Computed properties of Ta4Fe3 (P6/mmm)

Ta4Fe3 was modelled from Ta4Co3 (P6/mmm) by replacing Co by Fe.

How was it computed?
Structure relaxed by r2SCAN in the program VASP. Also run on that structure: the hybrid HSE06 (VASP) and PBEsol+SOC (VASP). Relaxed separately: PBEsol (Quantum ESPRESSO).

Computing times, on virtual CPUs of a shared Intel Xeon server
Method | k-points | One run
r2SCAN (VASP) | 8×8×7 | not given
PBEsol (Quantum ESPRESSO) | 8×8×7 | 3.6 min on 8 CPUs
PBEsol+SOC (VASP) | 8×8×7 | not given
v2-sregTM (VASP) | 8×8×7 | not given
HSE06 (VASP) | 6×6×6 | not given
One run is the wall time to compute the 7-atom cell from scratch, at fixed geometry with those k-points, plus any analysis of its bands, orbitals and charges, which differs between methods. HSE06 (VASP) takes its exact exchange from every second k-point along each axis.

r2SCAN tends to overstate a metal's moments. HSE06 tends to make a metal's bands too wide and its moments too large, so a GGA is often nearer to measurement. The density of states is a broadened average over interpolated bands, and can be 20% or more from the value at the Fermi level itself. The spins were started parallel, and another order may lie lower.

Where are the atoms?
The crystal is hexagonal (P6/mmm). Its primitive cell in fractional coordinates:
a, b, c = 4.88, 4.88, 5.094 Å; α, β, γ = 90°, 90°, 120°
Fe 0.5 0 0.5
Fe 0.5 0.5 0.5
Fe 0 0.5 0.5
Ta 0.3333 0.6667 0
Ta 0.6667 0.3333 0
Ta 0 0 0.2481
Ta 0 0 0.7519

What is known of its stability?
At 0 K, the machine-learned potential MACE-MPA-0 finds no imaginary vibration in a supercell of 56 atoms.

What does the calculation predict?
Property | r2SCAN | HSE06 | PBEsol | PBEsol+SOC
Formation energy (eV/atom) | −0.056 | n/a | −0.179 | n/a
Spin moment per atom (μB) | 0.70 | 0.99 | 0.56 | 0.57
Volume per atom (Å³) | 15.01 | n/a | 14.45 | n/a
Density of states at E_F (states/eV per atom) | 0.77 | 0.47 | 0.84 | 0.91

It has no band gap in r2SCAN, and the states at the Fermi level are mainly Ta d and Fe d. It has none in HSE06 either.